Relaxed structures: Ga3Al5P8

In Ga3Al5P8, one Ga atom in 9 (site 1 of 3) was replaced by Zn or Pb. All runs used one cell of 48 atoms, in which the atoms and the lattice relaxed.

Ga3Al5P8 (R3m), relaxed in r2SCAN+rVV10:
{"group": "R3m", "cell": {"a": 3.859, "c": 75.624}, "sites": [["Al", "3a", 0, 0, 0.0001], ["Al", "3a", 0, 0, 0.2501], ["Al", "3a", 0, 0, 0.4999], ["Al", "3a", 0, 0, 0.75], ["Al", "3a", 0, 0, 0.875], ["Ga", "3a", 0, 0, 0.1249], ["Ga", "3a", 0, 0, 0.375], ["Ga", "3a", 0, 0, 0.6251], ["P", "3a", 0, 0, 0.0937], ["P", "3a", 0, 0, 0.2188], ["P", "3a", 0, 0, 0.3438], ["P", "3a", 0, 0, 0.4686], ["P", "3a", 0, 0, 0.5939], ["P", "3a", 0, 0, 0.7187], ["P", "3a", 0, 0, 0.8437], ["P", "3a", 0, 0, 0.9688]]}

Zn substituting for Ga (site 1 of 3) in Ga3Al5P8 (R3m), 1 in 9, relaxed in r2SCAN:
48
Lattice="-5.7991 -3.3485 0.0002 -5.7988 3.348 0.0003 1.934 -1.1166 -25.2556" pbc="T T T"
Al -5.797 -1.102 -25.241
Al -1.918 -1.125 -25.241
Al -3.877 2.223 -25.241
P -3.864 -2.233 -24.464
P -5.797 1.115 -24.472
P -1.931 1.115 -24.464
Ga -3.866 -2.233 -22.089
Zn -5.799 1.116 -22.116
Ga -1.933 1.116 -22.089
P -7.728 0.001 -21.31
P -3.868 0.001 -21.31
P 0.001 -0.004 -21.31
Al -5.799 -3.341 -18.953
Al -7.738 -0.004 -18.953
Al -3.86 -0.003 -18.953
P -5.799 -1.112 -18.154
P -1.929 -1.119 -18.154
P -3.87 2.23 -18.154
Ga -5.799 -1.115 -15.795
Ga -1.932 -1.117 -15.795
Ga -3.867 2.231 -15.795
P -3.866 -2.232 -15.003
P -5.799 1.116 -14.999
P -1.933 1.116 -15.003
Al -3.866 -2.232 -12.635
Al -5.799 1.116 -12.633
Al -1.933 1.116 -12.635
P -7.732 -0.001 -11.844
P -3.865 0 -11.844
P 0 0 -11.844
Al -7.732 -0.001 -9.47
Al -3.866 0 -9.47
Al 0.001 0 -9.47
P -5.798 -1.117 -8.678
P -1.932 -1.117 -8.68
P -3.865 2.232 -8.678
Al -5.798 -1.117 -6.301
Al -1.932 -1.117 -6.303
Al -3.865 2.232 -6.301
P -3.864 -2.232 -5.521
P -5.799 1.116 -5.52
P -1.932 1.115 -5.521
Ga -3.863 -2.231 -3.149
Ga -5.801 1.117 -3.148
Ga -1.932 1.113 -3.149
P -5.794 -3.347 -2.367
P -7.731 -0.005 -2.366
P -3.869 0.001 -2.366

Zn substituting for Ga (site 1 of 3) in Ga3Al5P8 (R3m), 1 in 9, relaxed in PBEsol:
48
Lattice="-5.7887 -3.3423 -0.0002 -5.7885 3.342 -0.0004 1.9283 -1.1133 -25.1913" pbc="T T T"
Al -5.79 -1.098 -25.171
Al -1.917 -1.121 -25.171
Al -3.874 2.221 -25.171
P -3.86 -2.227 -24.397
P -5.79 1.115 -24.397
P -1.931 1.115 -24.397
Zn -5.79 1.115 -22.052
Ga -3.86 -2.227 -22.025
Ga -1.931 1.115 -22.025
P -7.709 0.006 -21.267
P -3.87 0.006 -21.266
P -0.001 -0.011 -21.266
Al -5.789 -3.335 -18.913
Al -7.725 -0.003 -18.913
Al -3.854 -0.003 -18.913
P -5.789 -1.109 -18.112
P -1.926 -1.116 -18.112
P -3.864 2.226 -18.112
Ga -5.789 -1.112 -15.759
Ga -1.929 -1.114 -15.759
Ga -3.861 2.228 -15.759
P -3.86 -2.228 -14.972
P -5.789 1.114 -14.969
P -1.93 1.114 -14.972
Al -3.86 -2.228 -12.608
Al -5.789 1.114 -12.606
Al -1.93 1.114 -12.608
P -7.719 0 -11.817
P -3.859 0 -11.817
P 0 0.001 -11.817
Al -7.719 0 -9.447
Al -3.86 0 -9.447
Al 0 0.001 -9.447
P -5.789 -1.114 -8.656
P -1.93 -1.114 -8.657
P -3.86 2.228 -8.656
Al -5.789 -1.114 -6.282
Al -1.93 -1.114 -6.285
Al -3.859 2.228 -6.282
P -3.858 -2.228 -5.501
P -5.789 1.114 -5.501
P -1.93 1.113 -5.501
Ga -3.857 -2.227 -3.134
Ga -5.791 1.115 -3.135
Ga -1.93 1.111 -3.134
P -5.785 -3.34 -2.358
P -7.718 -0.004 -2.358
P -3.863 0.002 -2.358

Zn substituting for Ga (site 1 of 3) in Ga3Al5P8 (R3m), 1 in 9, relaxed in r2SCAN+rVV10:
48
Lattice="-5.7868 -3.3414 0.0002 -5.7865 3.3408 0.0004 1.9302 -1.1144 -25.201" pbc="T T T"
Al -5.785 -1.1 -25.185
Al -1.914 -1.123 -25.185
Al -3.869 2.218 -25.185
P -3.856 -2.229 -24.409
P -5.784 1.112 -24.416
P -1.926 1.112 -24.409
Zn -5.786 1.113 -22.066
Ga -3.857 -2.228 -22.041
Ga -1.928 1.113 -22.041
P -7.71 0.001 -21.266
P -3.86 0.001 -21.266
P 0.001 -0.005 -21.266
Al -5.787 -3.334 -18.913
Al -7.722 -0.004 -18.913
Al -3.852 -0.003 -18.913
P -5.787 -1.109 -18.116
P -1.925 -1.116 -18.116
P -3.862 2.225 -18.116
Ga -5.787 -1.113 -15.762
Ga -1.928 -1.114 -15.762
Ga -3.859 2.227 -15.762
P -3.858 -2.228 -14.973
P -5.787 1.113 -14.969
P -1.929 1.114 -14.973
Al -3.858 -2.228 -12.61
Al -5.787 1.113 -12.607
Al -1.929 1.113 -12.61
P -7.716 -0.001 -11.819
P -3.857 -0.001 -11.819
P 0 0 -11.82
Al 0.001 0 -9.45
Al -7.715 -0.001 -9.45
Al -3.857 0 -9.45
P -5.786 -1.114 -8.658
P -1.928 -1.114 -8.66
P -3.857 2.227 -8.658
Al -5.786 -1.115 -6.285
Al -1.928 -1.114 -6.288
Al -3.857 2.227 -6.285
P -3.856 -2.228 -5.506
P -5.786 1.113 -5.505
P -1.928 1.112 -5.506
Ga -3.854 -2.227 -3.14
Ga -5.788 1.114 -3.14
Ga -1.928 1.11 -3.14
P -5.782 -3.34 -2.361
P -7.714 -0.006 -2.36
P -3.86 0.001 -2.36

Pb substituting for Ga (site 1 of 3) in Ga3Al5P8 (R3m), 1 in 9, spin-polarized, relaxed in r2SCAN:
48
Lattice="-5.8345 -3.3681 0 -5.8349 3.3688 0 1.9451 -1.123 -25.4235" pbc="T T T"
P -5.836 1.124 -24.931
P -3.891 -2.245 -24.65
P -1.946 1.123 -24.65
Ga -3.889 -2.246 -22.265
Ga -1.944 1.123 -22.265
Pb -5.833 1.122 -22.245
P -5.834 -3.112 -21.34
P -8.001 -0.127 -21.34
P -3.666 -0.129 -21.34
Al -5.834 -3.331 -18.982
Al -7.812 -0.019 -18.982
Al -3.857 -0.019 -18.982
P -5.834 -1.097 -18.209
P -1.923 -1.136 -18.21
P -3.912 2.233 -18.209
Ga -5.834 -1.111 -15.836
Ga -1.934 -1.129 -15.836
Ga -3.9 2.24 -15.836
P -3.889 -2.246 -15.065
P -1.945 1.123 -15.065
P -5.835 1.123 -15.037
Al -3.889 -2.245 -12.693
Al -5.835 1.123 -12.673
Al -1.945 1.123 -12.693
P -5.834 -3.364 -11.907
P -7.783 -0.002 -11.907
P -3.888 -0.001 -11.907
Al -5.833 -3.366 -9.533
Al -7.781 -0.002 -9.533
Al -3.889 0 -9.532
P -1.944 -1.123 -8.756
P -5.834 -1.122 -8.746
P -3.891 2.245 -8.746
Al -5.835 -1.122 -6.37
Al -1.945 -1.123 -6.383
Al -3.891 2.246 -6.37
P -3.885 -2.242 -5.599
P -5.84 1.126 -5.598
P -1.946 1.118 -5.599
Ga -3.881 -2.241 -3.231
Ga -5.843 1.128 -3.231
Ga -1.945 1.113 -3.231
P -5.818 -3.358 -2.448
P -7.78 -0.019 -2.448
P -3.907 0.01 -2.448
Al -5.805 -3.35 -0.081
Al -7.78 -0.035 -0.081
Al -3.921 0.018 -0.08

Pb substituting for Ga (site 1 of 3) in Ga3Al5P8 (R3m), 1 in 9, spin-polarized, relaxed in PBEsol:
48
Lattice="-5.8221 -3.3604 0.0001 -5.823 3.3619 0.0002 1.9415 -1.1209 -25.3722" pbc="T T T"
P -5.824 1.122 -24.879
P -3.882 -2.24 -24.598
P -1.942 1.121 -24.598
Ga -7.761 -2.24 -22.224
Ga -3.881 -2.242 -22.224
Pb -5.819 1.119 -22.206
P -5.822 -3.113 -21.301
P -7.977 -0.123 -21.301
P -3.663 -0.125 -21.301
Al -5.822 -3.325 -18.944
Al -7.794 -0.017 -18.944
Al -3.85 -0.018 -18.944
P -5.822 -1.095 -18.172
P -1.919 -1.133 -18.172
P -3.903 2.229 -18.172
Ga -5.822 -1.108 -15.803
Ga -1.93 -1.127 -15.803
Ga -3.892 2.235 -15.803
P -3.881 -2.24 -15.038
P -5.822 1.121 -15.007
P -1.94 1.12 -15.038
Al -3.881 -2.24 -12.669
Al -1.941 1.12 -12.669
Al -5.823 1.121 -12.647
P -5.822 -3.356 -11.883
P -7.767 -0.002 -11.883
P -3.879 -0.001 -11.883
Al -5.819 -3.358 -9.513
Al -7.764 -0.003 -9.513
Al -3.88 0 -9.512
P -5.822 -1.119 -8.726
P -1.938 -1.121 -8.738
P -3.882 2.24 -8.726
Al -5.823 -1.119 -6.354
Al -1.941 -1.12 -6.37
Al -3.883 2.242 -6.354
P -3.877 -2.236 -5.583
P -5.829 1.125 -5.582
P -1.942 1.115 -5.583
Ga -3.872 -2.235 -3.222
Ga -5.831 1.126 -3.221
Ga -1.94 1.11 -3.222
P -5.805 -3.351 -2.443
P -7.763 -0.018 -2.443
P -3.898 0.01 -2.443
Al -5.79 -3.34 -0.081
Al -7.765 -0.037 -0.081
Al -3.917 0.021 -0.081

Pb substituting for Ga (site 1 of 3) in Ga3Al5P8 (R3m), 1 in 9, spin-polarized, relaxed in r2SCAN+rVV10:
48
Lattice="-5.8214 -3.3604 0 -5.8219 3.3613 0.0001 1.9409 -1.1206 -25.3678" pbc="T T T"
P -5.823 1.121 -24.873
P -3.882 -2.24 -24.596
P -1.941 1.121 -24.596
Ga -7.761 -2.24 -22.219
Ga -3.881 -2.241 -22.219
Pb -5.82 1.12 -22.194
P -5.821 -3.104 -21.295
P -7.984 -0.128 -21.295
P -3.657 -0.129 -21.294
Al -5.821 -3.324 -18.941
Al -7.794 -0.018 -18.941
Al -3.848 -0.019 -18.941
P -5.821 -1.095 -18.17
P -1.918 -1.133 -18.17
P -3.903 2.228 -18.17
Ga -5.821 -1.108 -15.803
Ga -1.93 -1.126 -15.803
Ga -3.891 2.235 -15.803
P -3.88 -2.24 -15.035
P -5.821 1.121 -15.005
P -1.94 1.12 -15.035
Al -3.881 -2.24 -12.667
Al -1.941 1.12 -12.667
Al -5.822 1.121 -12.647
P -5.821 -3.357 -11.882
P -7.765 -0.002 -11.882
P -3.879 -0.001 -11.882
Al -5.82 -3.358 -9.512
Al -7.763 -0.002 -9.512
Al -3.88 0 -9.512
P -5.821 -1.119 -8.726
P -1.939 -1.121 -8.736
P -3.882 2.24 -8.726
Al -5.822 -1.119 -6.354
Al -1.941 -1.12 -6.368
Al -3.882 2.241 -6.354
P -3.877 -2.237 -5.584
P -5.828 1.124 -5.583
P -1.941 1.115 -5.584
Ga -3.872 -2.235 -3.222
Ga -5.83 1.126 -3.221
Ga -1.941 1.11 -3.222
P -5.805 -3.351 -2.441
P -7.762 -0.019 -2.441
P -3.898 0.01 -2.441
Al -5.791 -3.342 -0.079
Al -7.763 -0.035 -0.079
Al -3.913 0.019 -0.079
